Relaxed structures: PdIn

The outermost plane of In on both faces of a (001) film of PdIn was replaced by Al, Cd or Sn. The film has 16 atoms in its cell. They relaxed, at the in-plane lattice that an earlier step gave it.

A (001) film of PdIn, about 10 Å thick, relaxed in PBEsol:
16
Lattice="5.1929 0 0 0 5.1929 0 0 0 21.8648" pbc="T T F"
In 3.271 3.03 6.611
Pd 0.683 2.146 6.8
In 0.556 4.766 7.342
Pd 3.164 0.484 7.589
Pd 2.071 3.154 9.147
In 4.708 2.074 9.242
In 2.106 0.493 10.1
Pd 4.657 4.625 10.102
Pd 0.536 2.028 11.763
In 3.087 3.089 11.765
In 0.485 4.671 12.623
Pd 3.122 0.557 12.718
Pd 2.029 3.08 14.276
In 4.637 2.17 14.523
Pd 4.51 4.742 15.065
In 1.922 0.434 15.254

A (001) film of PdIn, about 10 Å thick, with Al for the outermost In, relaxed in PBEsol:
16
Lattice="5.1929 0 0 0 5.1929 0 0 0 21.6432" pbc="T T F"
Pd 0.668 2.199 6.714
Al 3.273 3.013 6.823
In 0.537 4.798 7.151
Pd 3.145 0.502 7.447
Pd 2.082 3.151 9.012
In 4.724 2.036 9.154
In 2.099 0.475 9.978
Pd 4.648 4.598 9.975
Pd 0.545 2.002 11.668
In 3.094 3.072 11.665
In 0.469 4.633 12.489
Pd 3.111 0.554 12.631
Pd 2.048 3.098 14.196
In 4.656 2.202 14.492
Al 1.92 0.416 14.82
Pd 4.524 4.796 14.929

A (001) film of PdIn, about 10 Å thick, with Cd for the outermost In, relaxed in PBEsol:
16
Lattice="5.1929 0 0 0 5.1929 0 0 0 21.6432" pbc="T T F"
Cd 3.296 3.044 6.499
Pd 0.711 2.093 6.721
In 0.573 4.712 7.178
Pd 3.188 0.478 7.509
Pd 2.079 3.175 9.044
In 4.701 2.1 9.11
In 2.099 0.516 9.984
Pd 4.662 4.652 10.006
Pd 0.531 2.056 11.637
In 3.094 3.113 11.66
In 0.492 4.696 12.533
Pd 3.114 0.579 12.599
Pd 2.005 3.075 14.134
In 4.619 2.116 14.465
Pd 4.482 4.69 14.922
Cd 1.897 0.448 15.144

A (001) film of PdIn, about 10 Å thick, with Sn for the outermost In, relaxed in PBEsol:
16
Lattice="5.1929 0 0 0 5.1929 0 0 0 21.6432" pbc="T T F"
Sn 3.252 3.027 6.465
Pd 0.676 2.15 6.667
In 0.556 4.773 7.252
Pd 3.164 0.497 7.481
Pd 2.111 3.142 9.003
In 4.726 2.077 9.123
In 2.096 0.48 9.985
Pd 4.658 4.625 9.996
Pd 0.535 2.029 11.648
In 3.097 3.077 11.659
In 0.467 4.673 12.52
Pd 3.082 0.545 12.64
Pd 2.029 3.094 14.162
In 4.637 2.177 14.391
Pd 4.517 4.746 14.976
Sn 1.94 0.431 15.179
